Magnetic moments of Ba2Y2Mn4O11 (Cmmm)

The starting structure is Materials Project mp-1214593.

VASP relaxed the atoms and the lattice in PBE+U, with PBE PAW potentials (O, Mn_pv, Y_sv, Ba_sv_GW), a 520 eV cutoff, Gaussian smearing of 0.05 eV, U = 3.9 eV on Mn d and 3×3×6 k-points along the computed cell's own vectors. r2SCAN was run once at that geometry, with no U, from the same starting spins. The spins are collinear and spin–orbit coupling is left out, so no moment has an orbital part. An atom's moment is the part within a sphere round it, so the atoms' moments needn't add up to the cell's. In a test, such moments on V to Ni lay typically 0.2 to 0.4 μB from measured ordered moments. In a test, a search of spin orders like the one below ended with antiparallel spins for three in four known antiferromagnets, and with parallel ones for seven in eight ferromagnets.

Computing times, on virtual CPUs of a shared Intel Xeon server
Method | k-points | Work | Runs | Total CPU time
PBE+U (VASP) | 3×3×6 | 1 cell of 19 atoms, relaxed | 4 | 73 min
r2SCAN (VASP) | 3×3×6 | 1 cell of 19 atoms, fixed geometry | 1 | 39 min
A total includes any relaxation, mostly from another method's geometry, and further runs for band edges, spin states, other properties or references, whose cells and meshes can differ.

A machine-learned potential finds that the relaxed structure, once disturbed, distorts and gains about 17 meV per atom or more. The PBE+U formation energy is against the pure elements, each relaxed by the same method but with no U on Mn. It includes the fitted corrections of Wang et al. (2021) that the Materials Project uses: −0.687 eV for each O and −1.668 eV for each Mn. In a test on known compounds, such values lay typically 0.05 eV per atom from measured enthalpies, and over 0.18 in one case of ten. It doesn't show whether the crystal is stable against other compounds.

Property | Method and value
Net spin moment of the 19-atom cell | PBE+U gives 16.00 μB, r2SCAN gives 15.99 μB
Formation energy | PBE+U gives −2.775 eV/atom
Volume | PBE+U gives 12.75 Å³ per atom

In PBE+U the state given has parallel spins, and a gap at the computed k-points. Its spins started with sizes of 5 μB on Mn. The crystal was first relaxed from a start with parallel spins, and two other patterns of signs were then tried at that geometry. The first state is the one given. The nearest other had antiparallel spins that cancel, and lay 29 meV per atom of Mn above it. An order that wasn't tried may lie lower. The relaxation kept the symmetry of the atoms and their starting spins. Any distortions of under 0.02 Å were then averaged out.

The crystal is orthorhombic, Cmmm (No. 65), with a = 8.155 Å, b = 15.480 Å, c = 3.838 Å. These and the sites are of the conventional cell, and the computed one has 19 atoms.

Element | Site | Position | Spin moment in PBE+U (μB) | Spin moment in r2SCAN (μB)
O | 4i | 0, 0.4122, 0 | −0.02 | 0.03
O | 4i | 0, 0.1121, 0 | −0.02 | 0.02
O | 4j | 0, 0.2488, 1/2 | 0.03 | 0.08
O | 8q | 0.2661, 0.0992, 1/2 | 0.02 | 0.05
O | 2d | 0, 0, 1/2 | −0.04 | 0.01
Mn | 4j | 0, 0.3862, 1/2 | 3.85 | 3.72
Mn | 4j | 0, 0.1242, 1/2 | 3.84 | 3.71
Y | 4g | 0.2256, 0, 0 | 0.03 | 0.02
Ba | 4e | 1/4, 1/4, 0 | 0.00 | 0.00

The measured lattice constant c is 3.771 Å at 298 K (Karppinen et al., 2004), while PBE+U gives 3.838 Å. The measured lattice constant a is 8.159 Å at 298 K (Karppinen et al., 2004), while PBE+U gives 8.155 Å. The measured lattice constant b is 15.2709 Å at 298 K (Karppinen et al., 2004), while PBE+U gives 15.480 Å.